Relaxed structures: CaCuO2

In CaCuO2, one O atom in 16 (3-fold site) was replaced by P, S or Se. All runs used one cell of 32 atoms, in which the atoms and the lattice relaxed.

CaCuO2 (Cmcm), relaxed in r2SCAN+D3(BJ):
{"group": "Cmcm", "cell": {"a": 3.274, "b": 15.658, "c": 3.824}, "sites": [["Ca", "4c", 0, 0.1714, 0.75], ["Cu", "4c", 0, 0.4377, 0.75], ["O", "4c", 0, 0.3171, 0.75], ["O", "4c", 0, 0.4407, 0.25]]}

CaCuO2 (Cmcm), relaxed in HSE12s:
{"group": "Cmcm", "cell": {"a": 3.314, "b": 15.596, "c": 3.848}, "sites": [["Ca", "4c", 0, 0.1715, 0.75], ["Cu", "4c", 0, 0.4381, 0.75], ["O", "4c", 0, 0.3177, 0.75], ["O", "4c", 0, 0.4404, 0.25]]}

CaCuO2 (Cmcm), relaxed in HSE06:
{"group": "Cmcm", "cell": {"a": 3.336, "b": 15.648, "c": 3.861}, "sites": [["Ca", "4c", 0, 0.1713, 0.75], ["Cu", "4c", 0, 0.4379, 0.75], ["O", "4c", 0, 0.3173, 0.75], ["O", "4c", 0, 0.4404, 0.25]]}

P substituting for O (3-fold site) in CaCuO2 (Cmcm), 1 in 16, relaxed in r2SCAN:
32
Lattice="-6.7464 0.2941 -3.8465 -6.7464 0.2941 3.8465 -2.0249 7.9947 -3.8465" pbc="T T T"
Ca -7.048 3.178 -4.808
O -6.775 5.364 -4.808
O -10.092 5.519 -4.808
Cu -6.811 7.249 -4.808
Cu -10.357 7.403 -4.808
O -5.215 3.071 -3.009
Cu -5.195 1.191 -2.897
Cu -8.657 1.407 -2.9
O -8.634 3.331 -2.869
Ca -5.197 5.395 -2.942
Ca -8.637 5.656 -2.885
O -6.889 7.289 -2.89
O -10.378 7.483 -2.923
O -13.636 7.583 -2.879
Ca -11.944 5.689 -2.827
O -3.632 7.189 -2.847
O -2.059 1.126 -0.962
O -5.103 1.18 -0.962
O -8.619 1.309 -0.962
Ca -6.863 2.944 -0.962
Ca -3.546 2.915 -0.962
Ca -10.237 3.222 -0.962
O -6.497 5.118 -0.962
O -10.179 5.475 -0.962
Cu -6.735 7 -0.962
Cu -10.204 7.47 -0.962
O -8.634 3.331 0.945
Cu -5.195 1.191 0.974
Cu -8.657 1.407 0.976
Ca -8.637 5.656 0.962
O -5.215 3.071 1.086
P -6.064 0.622 2.885

P substituting for O (3-fold site) in CaCuO2 (Cmcm), 1 in 16, relaxed in PBEsol:
32
Lattice="-6.7098 0.2737 -3.8303 -6.7098 0.2737 3.8303 -1.9912 7.9587 -3.8303" pbc="T T T"
Ca -6.965 3.152 -4.788
O -6.729 5.332 -4.788
O -10.021 5.453 -4.788
Cu -6.752 7.213 -4.788
Cu -10.3 7.333 -4.788
O -5.181 3.054 -3.032
Cu -5.185 1.187 -2.899
Cu -8.584 1.386 -2.884
O -8.568 3.304 -2.855
Ca -1.871 5.335 -2.859
Ca -5.158 5.354 -2.931
Ca -8.581 5.609 -2.886
O -6.864 7.255 -2.863
O -10.318 7.423 -2.908
O -13.574 7.528 -2.882
Ca -11.868 5.628 -2.814
O -3.608 7.15 -2.837
O -1.994 1.121 -0.958
O -5.05 1.18 -0.958
O -8.57 1.278 -0.958
Ca -6.816 2.913 -0.958
Ca -3.497 2.887 -0.958
Ca -10.164 3.182 -0.958
O -6.417 5.06 -0.958
O -10.112 5.416 -0.958
Cu -6.668 6.938 -0.958
Cu -10.137 7.388 -0.958
O -8.568 3.304 0.94
Cu -5.185 1.187 0.984
Cu -8.584 1.386 0.969
O -5.181 3.054 1.117
P -6.084 0.56 2.873

P substituting for O (3-fold site) in CaCuO2 (Cmcm), 1 in 16, relaxed in r2SCAN+D3(BJ):
32
Lattice="-6.6455 0.3018 -3.8217 -6.6455 0.3018 3.8217 -2.0035 7.9996 -3.8217" pbc="T T T"
Ca -6.947 3.187 -4.777
O -6.694 5.375 -4.777
O -9.965 5.528 -4.777
Cu -6.699 7.264 -4.777
Cu -10.198 7.412 -4.777
O -5.159 3.082 -2.979
Cu -5.123 1.203 -2.874
Cu -8.541 1.409 -2.883
Ca -5.113 5.397 -2.921
O -6.764 7.313 -2.869
O -10.207 7.494 -2.9
O -13.409 7.615 -2.864
O -8.518 3.335 -2.845
Ca -11.759 5.698 -2.812
Ca -8.484 5.657 -2.848
O -3.562 7.193 -2.833
O -2.046 1.132 -0.955
O -5.04 1.187 -0.955
O -8.504 1.306 -0.955
Ca -3.503 2.93 -0.955
Ca -6.778 2.957 -0.955
Ca -10.098 3.227 -0.955
O -6.47 5.14 -0.955
O -10.05 5.471 -0.955
Cu -6.594 7.045 -0.955
Cu -10.037 7.474 -0.955
O -8.518 3.335 0.934
Ca -8.484 5.657 0.937
Cu -5.123 1.203 0.964
Cu -8.541 1.409 0.972
O -5.159 3.082 1.068
P -5.981 0.633 2.866

P substituting for O (3-fold site) in CaCuO2 (Cmcm), 1 in 16, relaxed in HSE06:
32
Lattice="-6.8557 0.313 -3.9227 -6.8557 0.313 3.9227 -2.0842 7.9005 -3.9227" pbc="T T T"
Ca -7.158 3.152 -4.903
O -6.879 5.32 -4.903
O -10.178 5.521 -4.903
Cu -6.993 7.203 -4.903
Cu -10.559 7.344 -4.903
O -5.331 3.043 -3.139
Ca -5.335 5.363 -3.077
O -10.602 7.419 -3.077
Cu -8.799 1.418 -2.966
Ca -8.864 5.634 -2.966
O -13.958 7.515 -3.04
Cu -5.296 1.19 -2.948
O -8.803 3.321 -2.905
Ca -2.008 5.321 -2.918
Ca -12.191 5.676 -2.808
O -3.747 7.106 -2.808
O -7.102 7.202 -2.844
O -5.215 1.231 -0.981
O -2.05 1.169 -0.981
O -8.774 1.298 -0.981
Ca -6.973 2.929 -0.981
Ca -3.607 2.891 -0.981
Ca -10.417 3.223 -0.981
O -6.384 5.03 -0.981
O -10.343 5.449 -0.981
Cu -6.887 6.836 -0.981
Cu -10.262 7.451 -0.981
O -8.803 3.321 0.943
Cu -5.296 1.19 0.987
Cu -8.799 1.418 1.005
O -5.331 3.043 1.178
P -6.077 0.572 2.942

S substituting for O (3-fold site) in CaCuO2 (Cmcm), 1 in 16, relaxed in r2SCAN:
32
Lattice="-6.7405 -0.0107 -3.9278 -6.7405 -0.0107 3.9278 -1.6728 7.8852 -3.9278" pbc="T T T"
Ca -6.94 2.774 -4.91
O -10.098 5.037 -4.91
O -6.74 4.967 -4.91
Cu -6.713 6.822 -4.91
Cu -10.093 6.927 -4.91
O -8.444 2.893 -2.964
Ca -11.773 5.153 -2.955
O -6.716 6.879 -2.998
Cu -8.446 0.99 -2.947
Ca -8.431 5.216 -2.947
Ca -5.032 5.164 -2.937
O -13.456 6.869 -2.894
O -10.111 6.965 -2.949
O -3.371 6.975 -2.943
Cu -5.015 0.957 -2.828
O -5.028 2.88 -2.784
O -5.03 0.818 -0.982
S -11.76 0.923 -0.982
O -8.351 0.951 -0.982
O -1.775 0.957 -0.982
Ca -6.671 2.654 -0.982
Ca -3.412 2.724 -0.982
Ca -9.896 2.817 -0.982
O -6.803 4.88 -0.982
O -10.121 5.043 -0.982
Cu -6.731 6.722 -0.982
Cu -10.142 6.929 -0.982
O -5.028 2.88 0.82
Cu -5.015 0.957 0.864
Cu -8.446 0.99 0.984
O -8.444 2.893 1
Ca -8.431 5.216 0.984

S substituting for O (3-fold site) in CaCuO2 (Cmcm), 1 in 16, relaxed in PBEsol:
32
Lattice="-6.7161 -0.01 -3.9167 -6.7161 -0.01 3.9167 -1.6674 7.8348 -3.9167" pbc="T T T"
Ca -6.917 2.753 -4.896
O -6.717 4.928 -4.896
O -10.063 4.998 -4.896
Cu -6.689 6.777 -4.896
Cu -10.06 6.878 -4.896
O -8.415 2.882 -2.957
O -6.69 6.837 -2.975
Cu -8.421 0.988 -2.939
Ca -11.729 5.122 -2.942
Ca -5.013 5.132 -2.933
Ca -8.399 5.184 -2.941
Ca -1.683 5.194 -2.934
O -13.406 6.827 -2.9
O -10.075 6.918 -2.94
O -3.359 6.928 -2.935
Cu -4.991 0.958 -2.82
O -5.009 2.869 -2.78
O -5.012 0.817 -0.979
S -11.716 0.92 -0.979
O -8.325 0.947 -0.979
O -1.769 0.952 -0.979
Ca -6.646 2.634 -0.979
Ca -3.401 2.709 -0.979
Ca -9.859 2.799 -0.979
O -6.782 4.838 -0.979
O -10.087 5.006 -0.979
Cu -6.705 6.674 -0.979
Cu -10.105 6.881 -0.979
O -5.009 2.869 0.822
Cu -4.991 0.958 0.862
Cu -8.421 0.988 0.981
O -8.415 2.882 0.999

S substituting for O (3-fold site) in CaCuO2 (Cmcm), 1 in 16, relaxed in r2SCAN+D3(BJ):
32
Lattice="-6.6497 -0.0057 -3.9063 -6.6497 -0.0057 3.9063 -1.656 7.8831 -3.9063" pbc="T T T"
Ca -6.827 2.785 -4.883
O -9.963 5.039 -4.883
O -6.651 4.977 -4.883
Cu -6.627 6.834 -4.883
Cu -9.964 6.931 -4.883
O -6.632 6.881 -2.976
Cu -8.334 0.997 -2.931
O -8.33 2.9 -2.946
Ca -11.619 5.158 -2.938
Ca -8.324 5.214 -2.936
Ca -4.969 5.164 -2.921
Ca -1.674 5.219 -2.923
O -13.281 6.876 -2.884
O -9.981 6.971 -2.933
O -3.331 6.976 -2.927
Cu -4.95 0.96 -2.815
O -4.962 2.883 -2.8
O -4.963 0.834 -0.977
S -11.609 0.909 -0.977
O -8.245 0.956 -0.977
O -1.751 0.96 -0.977
Ca -6.593 2.658 -0.977
Ca -3.363 2.727 -0.977
Ca -9.788 2.826 -0.977
O -6.694 4.875 -0.977
O -9.984 5.051 -0.977
Cu -6.643 6.713 -0.977
Cu -10.007 6.936 -0.977
O -4.962 2.883 0.847
Cu -4.95 0.96 0.862
Cu -8.334 0.997 0.978
O -8.33 2.9 0.993

Se substituting for O (3-fold site) in CaCuO2 (Cmcm), 1 in 16, relaxed in r2SCAN:
32
Lattice="-7.5764 -0.1601 -4.3745 -7.5772 -0.0944 4.375 -1.7533 6.8522 -4.3205" pbc="T T T"
Cu -11.176 5.789 -5.489
O -8.194 4.15 -5.416
Cu -7.33 5.768 -5.41
O -11.003 5.806 -3.626
O -7.171 5.815 -3.567
Ca -9.12 4.493 -3.356
O -10.048 2.451 -3.326
Ca -12.86 4.377 -3.269
Ca -5.258 4.459 -3.28
Cu -9.289 0.776 -3.238
Cu -5.577 0.786 -3.156
O -6.36 2.465 -3.249
O -3.378 5.921 -2.985
O -14.764 5.7 -2.87
O -9.019 0.77 -1.371
Se -12.416 0.402 -1.074
O -5.346 0.798 -1.086
Ca -14.822 2.06 -1.068
Ca -7.209 2.211 -1.082
Ca -10.54 2.601 -1.056
O -8.661 3.993 -1.059
O -12.074 4.266 -1.109
O -4.39 4.281 -1.082
Cu -7.626 5.482 -1.075
Ca -3.425 2.228 -1.045
Cu -11.341 5.938 -1.033
O -1.511 0.89 -0.718
Cu -5.61 0.809 1.002
Cu -9.598 0.695 1.078
O -6.376 2.5 1.087
O -10.124 2.436 1.238
Ca -9.083 4.448 1.239

Se substituting for O (3-fold site) in CaCuO2 (Cmcm), 1 in 16, relaxed in PBEsol:
32
Lattice="-7.568 -0.1441 -4.314 -7.5735 -0.087 4.3225 -1.7603 6.8537 -4.2706" pbc="T T T"
Cu -11.19 5.81 -5.406
O -8.173 4.149 -5.348
Cu -7.328 5.776 -5.341
O -11.016 5.825 -3.535
O -7.175 5.828 -3.49
O -10.024 2.481 -3.297
Ca -9.13 4.52 -3.319
Cu -9.29 0.797 -3.206
O -6.342 2.479 -3.209
Ca -12.872 4.397 -3.219
Ca -5.273 4.475 -3.238
Cu -5.573 0.802 -3.125
O -3.396 5.929 -2.969
O -14.763 5.724 -2.862
O -9.025 0.787 -1.333
Se -12.385 0.411 -1.051
O -5.353 0.807 -1.064
Ca -7.215 2.21 -1.066
O -12.056 4.266 -1.089
O -4.39 4.277 -1.064
Cu -7.592 5.468 -1.063
Ca -14.822 2.073 -1.05
Ca -3.442 2.234 -1.036
Ca -10.528 2.617 -1.045
O -8.65 3.998 -1.044
Cu -11.335 5.938 -1.035
O -1.527 0.891 -0.754
Cu -5.604 0.82 1.007
Cu -9.589 0.72 1.082
O -6.36 2.506 1.082
O -10.1 2.46 1.227
Ca -9.104 4.478 1.228

Se substituting for O (3-fold site) in CaCuO2 (Cmcm), 1 in 16, relaxed in r2SCAN+D3(BJ):
32
Lattice="-7.4702 -0.1673 -4.3451 -7.4726 -0.1047 4.3486 -1.7204 6.8637 -4.2952" pbc="T T T"
O -8.067 4.148 -5.382
Cu -11.012 5.795 -5.449
Cu -7.22 5.771 -5.376
O -10.845 5.813 -3.584
O -7.067 5.82 -3.533
O -9.9 2.444 -3.308
Ca -12.681 4.369 -3.251
Ca -8.992 4.485 -3.332
Ca -5.179 4.458 -3.256
Cu -9.153 0.768 -3.222
O -6.261 2.465 -3.226
Cu -5.495 0.781 -3.137
O -3.329 5.935 -2.977
O -14.56 5.697 -2.862
O -8.887 0.76 -1.355
Se -12.224 0.38 -1.063
O -5.272 0.786 -1.076
Ca -14.609 2.05 -1.063
Ca -7.108 2.212 -1.073
Ca -10.403 2.59 -1.051
O -8.541 3.994 -1.051
O -11.911 4.259 -1.101
O -4.316 4.288 -1.072
Cu -7.513 5.487 -1.068
Ca -3.387 2.231 -1.038
Cu -11.174 5.93 -1.035
O -1.486 0.884 -0.732
Cu -5.526 0.8 1
Cu -9.462 0.694 1.08
O -6.273 2.498 1.08
O -9.986 2.434 1.229
Ca -8.961 4.441 1.23

Se substituting for O (3-fold site) in CaCuO2 (Cmcm), 1 in 16, relaxed in HSE06:
32
Lattice="-7.6014 -0.2338 -4.5471 -7.5668 -0.0968 4.4848 -1.7353 6.6599 -4.4098" pbc="T T T"
Cu -11.159 5.537 -5.693
O -8.235 4.04 -5.555
Cu -7.31 5.612 -5.562
O -11.014 5.568 -3.87
O -7.176 5.651 -3.736
Ca -9.107 4.335 -3.47
O -10.077 2.289 -3.435
O -6.314 2.334 -3.374
Ca -12.825 4.14 -3.38
Ca -5.153 4.289 -3.406
Cu -9.285 0.65 -3.346
Cu -5.499 0.701 -3.227
O -3.263 5.703 -2.967
O -14.683 5.453 -2.895
O -8.988 0.681 -1.521
O -5.264 0.776 -1.317
O -8.653 3.833 -1.155
O -12.109 4.095 -1.191
Cu -7.675 5.358 -1.168
Ca -14.814 1.958 -1.092
Ca -7.157 2.113 -1.114
Ca -3.364 2.148 -1.075
Ca -10.52 2.496 -1.109
O -4.423 4.163 -1.102
Cu -11.344 5.756 -1.062
Se -12.465 0.348 -0.987
O -1.473 0.862 -0.615
Cu -9.677 0.634 1.028
Cu -5.843 0.771 1.141
O -10.233 2.372 1.247
O -6.614 2.487 1.152
Ca -8.898 4.191 1.25
